Relaxed structures: Mg3GaN

In Mg3GaN, every N atom was replaced by C, P or As. Each began in the structure of Mg3GaN, and the atoms and the lattice relaxed within its symmetry.

Mg3GaN (Pm-3m), relaxed in RPBE (our DFT code):
{"group": "Pm-3m", "cell": {"a": 4.344}, "sites": [["Ga", "1a", 0, 0, 0], ["Mg", "3c", 0, 0.5, 0.5], ["N", "1b", 0.5, 0.5, 0.5]]}

Mg3GaN (Pm-3m), relaxed in PBE (SIESTA):
{"group": "Pm-3m", "cell": {"a": 4.33}, "sites": [["Ga", "1a", 0, 0, 0], ["Mg", "3c", 0, 0.5, 0.5], ["N", "1b", 0.5, 0.5, 0.5]]}

Mg3GaC (Pm-3m), relaxed in RPBE (our DFT code):
{"group": "Pm-3m", "cell": {"a": 4.457}, "sites": [["C", "1b", 0.5, 0.5, 0.5], ["Ga", "1a", 0, 0, 0], ["Mg", "3c", 0, 0.5, 0.5]]}

Mg3GaC (Pm-3m), relaxed in PBE (SIESTA):
{"group": "Pm-3m", "cell": {"a": 4.439}, "sites": [["C", "1b", 0.5, 0.5, 0.5], ["Ga", "1a", 0, 0, 0], ["Mg", "3c", 0, 0.5, 0.5]]}

Mg3GaP (Pm-3m), unstable to distortion according to a learned potential, relaxed in RPBE (our DFT code):
{"group": "Pm-3m", "cell": {"a": 4.934}, "sites": [["Ga", "1a", 0, 0, 0], ["Mg", "3c", 0, 0.5, 0.5], ["P", "1b", 0.5, 0.5, 0.5]]}

Mg3GaP (Pm-3m), unstable to distortion according to a learned potential, relaxed in PBE (SIESTA):
{"group": "Pm-3m", "cell": {"a": 4.904}, "sites": [["Ga", "1a", 0, 0, 0], ["Mg", "3c", 0, 0.5, 0.5], ["P", "1b", 0.5, 0.5, 0.5]]}

Mg3GaAs (Pm-3m), unstable to distortion according to a learned potential, relaxed in RPBE (our DFT code):
{"group": "Pm-3m", "cell": {"a": 5.078}, "sites": [["As", "1b", 0.5, 0.5, 0.5], ["Ga", "1a", 0, 0, 0], ["Mg", "3c", 0, 0.5, 0.5]]}

Mg3GaAs (Pm-3m), unstable to distortion according to a learned potential, relaxed in r2SCAN (VASP):
{"group": "Pm-3m", "cell": {"a": 4.961}, "sites": [["As", "1b", 0.5, 0.5, 0.5], ["Ga", "1a", 0, 0, 0], ["Mg", "3c", 0, 0.5, 0.5]]}

Mg3GaAs (Pm-3m), unstable to distortion according to a learned potential, relaxed in PBE (SIESTA):
{"group": "Pm-3m", "cell": {"a": 5.049}, "sites": [["As", "1b", 0.5, 0.5, 0.5], ["Ga", "1a", 0, 0, 0], ["Mg", "3c", 0, 0.5, 0.5]]}
